CuHg2AlTe3Se (Pc)

This crystal was modelled from CuHg2AlTe4 (Pmn21) by replacing 25% of the Te by Se in an ordered pattern.

Method
VASP relaxed the cell in r2SCAN, with PBE PAW potentials (Al, Cu, Se, Te, Hg), a 500 eV cutoff, Gaussian smearing of 0.02 eV. That geometry also served for the hybrid HSE06 (VASP). A copy was also relaxed with PBEsol (Quantum ESPRESSO).

Computing times, on virtual CPUs of a shared Intel Xeon server
Method | k-points | One run
r2SCAN (VASP) | 3×3×4 | not given
r2SCAN (GPAW) | 3×3×4 | 12 min on 8 CPUs
PBEsol (Quantum ESPRESSO) | 3×3×4 | not given
r2SCAN-L (VASP) | 3×3×4 | not given
HSE06 (VASP) | 2×2×2 | not given
One run is the wall time to compute the 16-atom cell from scratch, at fixed geometry with those k-points, plus any analysis of its bands, orbitals and charges, which differs between methods.

Spin-orbit coupling is left out of the properties listed below, though the crystal holds Hg and Te.

Properties
Property | Method and value
Band gap (eV) | r2SCAN gives 0.43, HSE06 gives 0.94, PBEsol gives 0.04
Formation energy (eV/atom) | r2SCAN gives −0.337, PBEsol gives −0.225
Volume per atom (Å³) | r2SCAN gives 29.66, PBEsol gives 29.04
Harmonic-mean electron mass (m_e) | r2SCAN gives 0.054

In r2SCAN the gap is direct; the valence edge is mainly Te p and Cu d; the conduction edge is mainly Hg s and Te s.

Stability
At 0 K, the machine-learned potential PET-OMat-S finds no imaginary vibration at the zone centre. Its r2SCAN energy of mixing from CuHg2AlTe4 and CuHg2AlSe4 in the Pmn21 structure is +12 meV/atom.

Structure
The crystal is monoclinic (Pc). Its primitive cell in extended XYZ format, in Å:
16
Lattice="8.6446 0.0195 0 0 0 -7.5928 0.0161 7.2291 0" pbc="T T T"
Al 0.119 3.57 -1.332
Al 4.45 7.194 -6.261
Cu 8.541 7.212 -6.348
Cu 4.21 3.588 -1.245
Te 0.036 2.538 -6.504
Te 4.367 6.162 -1.089
Te 8.648 6.214 -1.118
Te 4.317 2.59 -6.475
Te 2.137 6.501 -5.131
Te 6.451 2.896 -2.462
Se 2.167 2.863 -2.399
Se 6.498 6.488 -5.194
Hg 2.165 3.691 -5.002
Hg 2.193 0.145 -2.426
Hg 6.524 3.769 -5.167
Hg 6.479 0.086 -2.591